Orthorhombic AuBiV2O6 from first principles

The starting structure is that of PbTiO3 (P4mm), with Ti replaced by V and Pb replaced by equal parts of Au and Bi in one ordered arrangement.

VASP relaxed the cell in PBEsol, with PBE PAW potentials (O, V_sv, Au, Bi_d), a 520 eV cutoff, Gaussian smearing of 0.1 eV.

Computing times, on virtual CPUs of a shared server
Method | k-points | One run
PBEsol (VASP) | 10×5×7 | 3.7 min on 12 CPUs
SCAN (VASP) | 10×5×7 | 16 min on 16 CPUs
One run is the wall time to compute the 10-atom cell from scratch, at fixed geometry with those k-points, plus any analysis of its bands, orbitals and charges, which differs between methods.

A machine-learned potential finds that this structure, once disturbed, distorts and gains at least 41 meV per atom. The density of states is a broadened average over interpolated bands, and can be 20% or more from the value at the Fermi level itself. PBEsol often misses the gap of magnetic compounds like this one. The spins were started parallel, and another order may lie lower.

The crystal is orthorhombic (Pmm2). Its primitive cell in fractional coordinates:
a, b, c = 3.442, 7.446, 5.022 Å; α, β, γ = 90°, 90°, 90°
O 0.5 0 0.3309
O 0 0.2408 0.5461
O 0.5 0.3116 0.0723
O 0.5 0.5 0.5431
O 0 0.7592 0.5461
O 0.5 0.6884 0.0723
V 0.5 0.2383 0.3896
V 0.5 0.7617 0.3896
Au 0 0 0.8974
Bi 0 0.5 0.8321

Property | PBEsol
Formation energy (eV/atom) | −1.636
Spin moment per atom (μB) | 0.14
Volume per atom (Å³) | 12.87
Density of states at E_F (states/eV per atom) | 0.39

It has no band gap in PBEsol, and the states at the Fermi level are mainly V d. The machine-learned potential SevenNet-l3i5 has no result, as it relaxes the crystal to another structure.